Li3SbO4 (P-43m)

This crystal was built from Li3SbS4 (P-43m) by replacing S by O.

How was it computed?
PBE: plane-wave DFT (VASP), gave the structure
G0W0@PBE: many-body GW (VASP), at the PBE geometry
MACE-MPA-0+D3(BJ): machine-learned potential, relaxed for itself

Computing times, on virtual CPUs of a shared server
Method | k-points | One run
PBE (VASP) | 5×5×5 | not given
PBEsol0 (PySCF) | 3×3×3 | 41 min on 1 CPU
G0W0@PBE (VASP) | 2×2×2 | not given
MACE-MPA-0+D3(BJ) | n/a | under 1 s on 1 CPU
One run is the wall time to compute the 8-atom cell from scratch, at fixed geometry with those k-points, plus any analysis of its bands, orbitals and charges, which differs between methods.

A machine-learned potential finds that this structure, once disturbed, distorts and gains at least 144 meV per atom. The G0W0@PBE gap is rough, as its k-mesh is coarse.

What does the calculation predict?
Property | Method and value
Band gap (eV) | PBE gives 3.31, G0W0@PBE gives 6.38
Formation energy (eV/atom) | PBE gives −1.458, MACE-MPA-0+D3(BJ) gives −1.579
Volume per atom (Å³) | PBE gives 20.01, MACE-MPA-0+D3(BJ) gives 19.03
Harmonic-mean electron mass (m_e) | PBE gives 0.797
Mean electronic permittivity | PBE gives 2.13

In PBE the gap is indirect; the valence edge is mainly O p; the conduction edge is mainly O p and Sb s.

What has been measured?
A sample of this composition has been made, with a cell that fits P2/c (Skakle et al., 1996).

What is known of its stability?
At 0 K, PBE finds it unstable, with imaginary vibration at the zone centre (down to 189i cm⁻¹).

Where are the atoms?
The crystal is cubic (P-43m). Its primitive cell in POSCAR format:
Li3SbO4
1.0
5.4301 0 0
0 5.4301 0
0 0 5.4301
Li O Sb
3 4 1
Direct
0 0 0.5
0 0.5 0
0.5 0 0
0.202 0.202 0.202
0.202 0.798 0.798
0.798 0.202 0.798
0.798 0.798 0.202
0 0 0